Relaxed structures: Hf2Sn3Se10

Sheets with different numbers of layers were taken from layered Hf2Sn3Se10, stacked as in the bulk. Each sheet stands free in vacuum, and its atoms and in-plane lattice relaxed.

A sheet of Hf2Sn3Se10 (C2/m), 1 layer, relaxed in rVV10:
15
Lattice="3.8181 -0.0014 0 -1.9058 16.9938 0 0 0 16.2397" pbc="T T F"
Se 1.909 1.217 6.545
Se 1.911 7.905 6.502
Se 0.002 11.346 6.476
Se 1.913 14.671 6.452
Se 0 4.449 6.581
Hf 0.005 13.596 8.023
Sn 0 0 8.12
Sn 0.001 6.793 8.128
Sn 1.911 10.2 8.111
Hf 1.907 3.396 8.217
Se 0.001 9.088 9.737
Se 1.913 12.543 9.659
Se 0.003 15.775 9.694
Se -0.001 2.321 9.788
Se 1.911 5.646 9.764

A sheet of Hf2Sn3Se10 (C2/m), 1 layer, relaxed in r2SCAN+D3(BJ):
15
Lattice="3.7902 -0.0011 0 -1.8908 16.5694 0 0 0 16.2397" pbc="T T F"
Se 0.003 11.021 6.489
Se 1.899 14.332 6.492
Se 1.895 1.136 6.591
Se 0.001 4.356 6.622
Se 1.897 7.684 6.561
Hf 0.003 13.244 8.018
Sn 0 0 8.12
Sn 1.898 9.95 8.088
Hf 1.896 3.324 8.221
Sn 0.002 6.619 8.152
Se 1.898 12.213 9.617
Se 0.004 15.432 9.648
Se 0.001 2.236 9.748
Se 0.002 8.885 9.678
Se 1.896 5.547 9.75

A sheet of Hf2Sn3Se10 (C2/m), 2 layers, relaxed in rVV10:
30
Lattice="3.8228 -0.0017 0 -1.9094 17.0276 0 0 0 22.3109" pbc="T T F"
Se 1.911 1.213 6.443
Se 1.912 7.95 6.44
Se 0 11.403 6.447
Se 1.913 14.698 6.424
Se -0.003 4.493 6.462
Sn -0.001 0.015 8.032
Hf 0.002 13.646 8.025
Hf 1.906 3.416 8.076
Sn 0 6.82 8.052
Sn 1.912 10.24 8.063
Se 1.913 12.581 9.635
Se 0 15.855 9.646
Se -0.003 2.358 9.661
Se 1.912 5.645 9.667
Se -0.001 9.112 9.689
Se 0 4.663 12.622
Se 1.911 8.128 12.644
Se 0.003 11.417 12.65
Se 1.909 1.192 12.676
Se 1.913 14.946 12.665
Sn 1.911 3.533 14.248
Hf 1.916 10.358 14.235
Hf -0.002 0.129 14.286
Sn 0 6.955 14.258
Sn 0.001 13.76 14.279
Se 0.003 9.282 15.849
Se 0 2.371 15.864
Se 1.911 5.823 15.871
Se 1.912 12.56 15.868
Se 0 16.103 15.887

A sheet of Hf2Sn3Se10 (C2/m), 2 layers, relaxed in r2SCAN+D3(BJ):
30
Lattice="3.7892 -0.0011 0 -1.8901 16.5706 0 0 0 22.3109" pbc="T T F"
Se 0.002 11.047 6.414
Se 1.898 14.332 6.422
Se 1.894 1.128 6.475
Se 0 4.37 6.483
Se 1.896 7.707 6.451
Sn -0.001 0.008 8.016
Sn 0.001 6.625 8.028
Sn 1.896 9.962 7.998
Hf 0.003 13.26 7.97
Hf 1.895 3.331 8.078
Se 1.897 12.218 9.549
Se 0 2.26 9.614
Se 1.895 5.544 9.617
Se 0.002 8.884 9.581
Se 0.003 15.464 9.57
Se 0 4.522 12.73
Se 1.896 7.86 12.693
Se 0.002 11.145 12.697
Se 1.898 14.511 12.741
Se 1.894 1.187 12.762
Hf 1.896 10.073 14.233
Hf -0.001 0.145 14.341
Sn 1.895 3.442 14.313
Sn 0.001 6.78 14.283
Sn 0.003 13.397 14.295
Se 0.001 9.035 15.828
Se 1.897 12.276 15.836
Se 0 2.358 15.896
Se 1.895 5.698 15.86
Se 0.003 15.643 15.888
